Relaxed structures: InGa5P3Sb3

One point defect at a time was put into InGa5P3Sb3: Sb-on-Ga antisite (site 2 of 5); In-on-Sb antisite (site 3 of 3); In interstitial. The perfect cell has 24 atoms. Its lattice was held, and the atoms relaxed.

InGa5P3Sb3 (P1), relaxed in r2SCAN:
24
Lattice="2.3995 -4.1521 -6.7751 2.3995 4.1521 -6.7751 8.3889 -2.0761 6.7718" pbc="T T T"
Ga 6.979 -0.001 -10.264
Ga 3.617 -2.076 -10.044
Ga 3.617 2.076 -10.044
Ga 2.504 0 -6.864
In 5.85 -2.077 -6.794
In 5.85 2.075 -6.794
P 4.643 -4.153 -5.9
Sb 8.458 -2.075 -5.852
P 4.643 0 -5.9
Ga 4.58 -0.001 -3.489
Ga 8.631 -2.076 -3.257
Sb 7.16 -4.152 -2.621
P 3.528 -2.076 -2.631
Sb 7.16 0 -2.621
P 3.528 2.076 -2.631
P 10.913 -2.075 -2.485
Ga 0.104 0 -0.089
Ga 7.211 -4.151 -0.048
Ga 7.211 0.001 -0.048
Sb 9.636 -4.152 0.847
Sb 9.636 0 0.847
Sb 6.058 -2.075 0.923
Ga 6.231 -2.076 3.518
P 8.514 -2.075 4.29

InGa5P3Sb3 (P1), relaxed in PBEsol:
24
Lattice="2.389 -4.1369 -6.7489 2.389 4.1369 -6.7489 8.3613 -2.0685 6.7488" pbc="T T T"
Ga 6.943 -0.001 -10.225
Ga 3.603 -2.069 -9.999
Ga 3.603 2.068 -9.999
In 5.827 -2.07 -6.768
Ga 2.495 0 -6.839
In 5.827 2.067 -6.768
P 4.628 -4.137 -5.879
P 4.628 -0.001 -5.879
Sb 8.422 -2.067 -5.82
Ga 4.554 -0.001 -3.476
Ga 8.609 -2.069 -3.234
Sb 7.127 -4.137 -2.62
P 3.52 -2.069 -2.617
Sb 7.127 0 -2.62
P 3.52 2.068 -2.617
P 10.88 -2.068 -2.472
Ga 7.183 -4.135 -0.055
Ga 0.106 0 -0.091
Ga 7.183 0.002 -0.055
Sb 9.599 -4.136 0.851
Sb 6.033 -2.067 0.929
Sb 9.599 0.001 0.851
Ga 6.22 -2.069 3.514
P 8.491 -2.068 4.277

A neutral Sb-on-Ga antisite (site 2 of 5) in InGa5P3Sb3 (P1), 24-atom cell, relaxed in r2SCAN:
24
Lattice="2.3995 -4.1521 -6.7751 2.3995 4.1521 -6.7751 8.3889 -2.0761 6.7718" pbc="T T T"
Ga 6.942 -0.001 -10.239
Ga 3.616 2.076 -9.995
Ga 3.607 -2.072 -9.937
In 5.824 -2.07 -6.799
Ga 2.481 -0.014 -6.845
In 5.818 2.07 -6.788
Ga 9.569 -0.001 -6.714
P 4.66 -4.147 -5.86
P 4.61 -0.004 -5.909
Sb 8.42 -2.109 -5.777
Ga 4.519 -0.01 -3.494
Sb 7.245 0.015 -3.469
Ga 8.668 -2.167 -3.153
P 3.534 -2.085 -2.609
P 3.54 2.08 -2.623
Sb 7.108 -4.154 -2.51
P 10.926 -2.077 -2.44
Sb 7.268 -0.014 -0.457
Ga 0.116 0.023 -0.016
Sb 9.613 -4.145 0.898
Sb 9.695 0.001 0.946
Sb 6.014 -2.06 1.027
Ga 6.305 -1.982 3.658
P 8.569 -2.066 4.378

A neutral Sb-on-Ga antisite (site 2 of 5) in InGa5P3Sb3 (P1), 24-atom cell, relaxed in PBEsol:
24
Lattice="2.389 -4.1369 -6.7489 2.389 4.1369 -6.7489 8.3613 -2.0685 6.7488" pbc="T T T"
Ga 6.906 0.002 -10.2
Ga 3.598 2.07 -9.955
Ga 3.571 -2.068 -9.884
In 5.825 -2.065 -6.764
Ga 2.475 -0.012 -6.81
In 5.813 2.067 -6.745
Ga 9.491 0.005 -6.641
P 4.606 -0.007 -5.882
P 4.645 -4.128 -5.835
Sb 8.419 -2.169 -5.755
Sb 7.216 0.012 -3.599
Ga 4.489 -0.009 -3.474
Ga 8.627 -2.16 -3.104
P 3.522 -2.077 -2.584
P 3.52 2.072 -2.608
Sb 7.059 -4.141 -2.467
P 10.888 -2.062 -2.418
Sb 7.297 -0.013 -0.574
Ga 0.11 0.019 -0.001
Sb 9.566 -4.127 0.897
Sb 6.022 -1.974 1.024
Sb 9.652 -0.003 0.957
Ga 6.267 -1.982 3.683
P 8.533 -2.07 4.378

A neutral In-on-Sb antisite (site 3 of 3) in InGa5P3Sb3 (P1), 24-atom cell, relaxed in r2SCAN:
24
Lattice="2.3995 -4.1521 -6.7751 2.3995 4.1521 -6.7751 8.3889 -2.0761 6.7718" pbc="T T T"
Ga 6.985 -0.001 -10.273
Ga 3.623 -2.088 -10.049
Ga 3.655 2.09 -10.033
Ga 2.514 0.007 -6.858
In 5.822 -2.091 -6.813
In 5.827 2.092 -6.811
P 4.602 -4.154 -5.915
P 4.654 0.003 -5.895
Sb 8.435 -2.07 -5.822
Ga 4.562 0.001 -3.485
Ga 8.706 -2.117 -3.188
In 7.056 -4.152 -2.701
P 3.535 -2.072 -2.636
Sb 7.166 -0.007 -2.623
P 3.513 2.073 -2.644
P 10.969 -2.062 -2.481
Ga 7.254 -4.151 -0.06
Ga 0.086 -0.004 -0.12
Ga 7.187 0 -0.039
Sb 9.621 0.003 0.842
Sb 9.654 -4.151 0.863
Sb 6.034 -2.081 0.947
Ga 6.277 -2.044 3.573
P 8.53 -2.088 4.27

A neutral In-on-Sb antisite (site 3 of 3) in InGa5P3Sb3 (P1), 24-atom cell, relaxed in PBEsol:
24
Lattice="2.389 -4.1369 -6.7489 2.389 4.1369 -6.7489 8.3613 -2.0685 6.7488" pbc="T T T"
Ga 6.939 -0.007 -10.23
Ga 3.609 -2.08 -10.007
Ga 3.638 2.083 -9.992
In 5.807 -2.084 -6.776
Ga 2.509 0.007 -6.83
In 5.811 2.084 -6.78
P 4.584 -4.14 -5.888
P 4.64 0.004 -5.868
Sb 8.407 -2.049 -5.782
Ga 4.55 -0.001 -3.466
Ga 8.679 -2.119 -3.151
In 7.022 -4.132 -2.728
P 3.526 -2.067 -2.621
Sb 7.142 -0.007 -2.621
P 3.503 2.063 -2.624
P 10.941 -2.054 -2.466
Ga 7.226 -4.136 -0.104
Ga 0.087 -0.003 -0.125
Ga 7.146 0.002 -0.041
Sb 9.578 0.004 0.842
Sb 9.611 -4.135 0.862
Sb 6.016 -2.085 0.954
Ga 6.252 -2.028 3.574
P 8.505 -2.078 4.254

A neutral In interstitial in InGa5P3Sb3 (P1), 24-atom cell, relaxed in r2SCAN:
25
Lattice="2.3995 -4.1521 -6.7751 2.3995 4.1521 -6.7751 8.3889 -2.0761 6.7718" pbc="T T T"
In 6.876 0.001 -10.397
Ga 3.579 2.106 -10.092
Ga 7.428 -0.008 -7.676
Ga 2.524 0.036 -6.987
In 5.772 -2.108 -6.914
In 5.799 2.137 -6.881
P 4.632 0.017 -5.984
Sb 8.465 -2.127 -5.909
Ga 4.451 0.018 -3.624
Ga 8.699 -1.99 -3.309
Sb 7.319 -4.138 -2.765
Sb 7.056 -0.019 -2.775
P 3.45 -1.939 -2.704
P 3.385 1.949 -2.741
P 10.954 -2.057 -2.582
Ga 7.214 -0.002 -0.223
Ga 7.42 -4.172 -0.092
P 2.159 0.006 0.646
Sb 9.602 -0.017 0.735
Sb 9.782 -4.146 0.814
Sb 6.08 -2.05 0.845
Ga 6.214 -2.158 3.443
Ga 9.496 -0.032 3.385
P 8.453 -2.104 4.159
Ga 8.409 -2.116 6.509

A neutral In interstitial in InGa5P3Sb3 (P1), 24-atom cell, relaxed in PBEsol:
25
Lattice="2.389 -4.1369 -6.7489 2.389 4.1369 -6.7489 8.3613 -2.0685 6.7488" pbc="T T T"
In 6.851 -0.003 -10.364
Ga 3.572 2.094 -10.043
Ga 7.358 -0.001 -7.646
Ga 2.534 0.038 -6.964
In 5.762 -2.125 -6.864
P 4.64 0.013 -5.966
Sb 8.447 -2.114 -5.889
Ga 4.427 0.016 -3.612
Ga 8.672 -1.983 -3.294
Sb 7.281 -4.121 -2.765
Sb 7.022 -0.023 -2.785
P 3.451 -1.942 -2.676
P 3.381 1.947 -2.711
P 10.92 -2.052 -2.573
Ga 7.188 -0.004 -0.237
Ga 7.395 -4.146 -0.101
In 3.389 -1.985 -0.084
P 2.119 0.007 0.642
Sb 9.567 -0.028 0.741
Sb 9.757 -4.121 0.823
Sb 6.059 -2.039 0.844
Ga 6.194 -2.151 3.434
Ga 9.468 -0.029 3.382
P 8.43 -2.095 4.139
Ga 8.347 -2.109 6.477
